Monoclinic Zn2Fe2Ta2O9 from first principles

The starting structure is that of Mg2Mn2Ta2O9 (P-3c1), with Mn replaced by Fe, and Mg replaced by Zn.

Method
VASP relaxed the atoms and the lattice in PBE+U, with PBE PAW potentials (O, Fe_pv, Zn, Ta_pv), a 520 eV cutoff, Gaussian smearing of 0.05 eV, U = 5.3 eV on Fe d and 5×5×2 k-points along the computed cell's own vectors. r2SCAN was run once at that geometry, with no U, from the same starting spins. The spins are collinear and spin–orbit coupling is left out, so no moment has an orbital part. An atom's moment is the part within a sphere round it, so the atoms' moments needn't add up to the cell's. In a test, such moments on V to Ni lay typically 0.2 to 0.4 μB from measured ordered moments. In a test, a search of spin orders like the one below ended with antiparallel spins for three in four known antiferromagnets, and with parallel ones for seven in eight ferromagnets.

Computing times, on virtual CPUs of a shared Intel Xeon server
Method | k-points | Work | Runs | Total CPU time
PBE+U (VASP) | 5×5×2 | 1 cell of 30 atoms, relaxed | 17 | 37 h
r2SCAN (VASP) | 5×5×2 | 1 cell of 30 atoms, fixed geometry | 1 | 4.8 h
A total includes any relaxation, mostly from another method's geometry, and further runs for band edges, spin states, other properties or references, whose cells and meshes can differ.

The PBE+U formation energy is against the pure elements, each relaxed by the same method but with no U on Fe. It includes the fitted corrections of Wang et al. (2021) that the Materials Project uses: −0.687 eV for each O and −2.256 eV for each Fe. In a test on known compounds, such values lay typically 0.05 eV per atom from measured enthalpies, and over 0.18 in one case of ten. It doesn't show whether the crystal is stable against other compounds.

Results
Net spin moment of the 30-atom cell: PBE+U gives 16.00 μB, r2SCAN gives 16.00 μB
Formation energy: PBE+U gives −2.437 eV/atom
Volume: PBE+U gives 11.60 Å³ per atom

In PBE+U the state given has parallel spins, and a gap at the computed k-points. Its spins started with sizes of 5 μB on Fe. The crystal was first relaxed from a start with parallel spins, and two other patterns of signs were then tried at that geometry. The first state was taken further. The nearest other had antiparallel spins that cancel, and lay 164 meV per atom of Fe above it. An order that wasn't tried may lie lower. While the symmetry was kept, the lowest of these states had partly filled d levels and no gap. So it was relaxed again with no symmetry, which lets the d orbitals fill otherwise. That lowered it by 124 meV per atom, and gave the structure and values here. The orders weren't compared again. Any distortions of under 0.02 Å were then averaged out. The crystal started in the space group P-3c1 and ended in C2. That change may belong to this one state at 0 K, and need not be seen in a sample.

Structure
The crystal is monoclinic (C2). Its 30-atom cell in extended XYZ format, in Å:
30
Lattice="5.2708 0 0 -2.6354 4.5585 -0.0307 0 -0.0974 14.4821" pbc="T T T"
O -1.119 4.482 10.826
O 1.115 4.531 3.585
O -0.711 1.226 10.881
O 3.358 3.236 3.612
O 1.924 3.18 10.802
O 0.722 1.267 3.588
O 0.949 1.412 8.487
O 1.64 3.154 6.002
O 3.568 0.112 8.515
O 0.803 1.401 13.304
O -0.937 4.51 5.972
O 1.854 2.949 1.238
O 3.438 3.005 8.378
O -1.687 2.994 13.196
O -0.782 1.554 5.962
O 4.275 1.349 1.198
O 0.933 4.294 13.167
O 1.698 -0.007 1.228
Fe 0.013 3.047 7.375
Fe 2.612 1.503 7.064
Fe 2.648 1.359 14.307
Fe -0.023 3.001 0.136
Zn 0.039 2.977 11.505
Zn 2.612 1.489 2.931
Zn 2.674 1.429 10.178
Zn -0.024 3.015 4.269
Ta 0.03 -0.036 9.284
Ta 5.248 0 5.187
Ta -2.605 4.442 12.398
Ta 2.613 4.503 2.014

Spin moments in μB, in the same order of atoms:
PBE+U: 0.00 0.00 0.00 0.00 0.00 0.00 0.03 0.03 0.03 0.04 0.03 0.03 0.04 0.03 0.03 0.03 0.03 0.03 3.74 3.74 3.74 3.74 0.00 0.00 0.00 0.00 0.05 0.06 0.05 0.06
r2SCAN: 0.00 0.00 0.01 0.00 0.01 0.00 0.06 0.07 0.05 0.07 0.07 0.05 0.07 0.06 0.05 0.07 0.05 0.07 3.65 3.65 3.65 3.65 0.00 0.00 0.00 0.00 0.05 0.06 0.06 0.06